Relaxed structures: KNO3

The crystal structure of KNO3 was changed from Pnma to P21/m, R32 or P21/c. The composition was held, and the atoms and the lattice relaxed within each structure's symmetry.

KNO3 (Pnma), relaxed in LDA (VASP):
{"group": "Pnma", "cell": {"a": 5.877, "b": 5.284, "c": 8.968}, "sites": [["K", "4c", 0.2445, 0.75, 0.083], ["N", "4c", 0.0978, 0.75, 0.7452], ["O", "4c", 0.1023, 0.75, 0.6053], ["O", "8d", 0.0978, 0.5442, 0.8154]]}

KNO3 (Pmmn), started as P21/m, unstable to distortion according to a learned potential, relaxed in LDA (VASP):
{"group": "Pmmn", "origin": 2, "cell": {"a": 4.93, "b": 5.336, "c": 4.642}, "sites": [["K", "2a", 0.25, 0.25, 0.5964], ["N", "2b", 0.25, 0.75, 0.99], ["O", "2b", 0.25, 0.75, 0.719], ["O", "4e", 0.25, 0.5463, 0.1243]]}

KNO3 (R32), relaxed in LDA (VASP):
{"group": "R32", "cell": {"a": 5.449, "c": 9.13}, "sites": [["K", "3b", 0, 0, 0.5], ["N", "3a", 0, 0, 0], ["O", "9d", 0, 0.2301, 0]]}
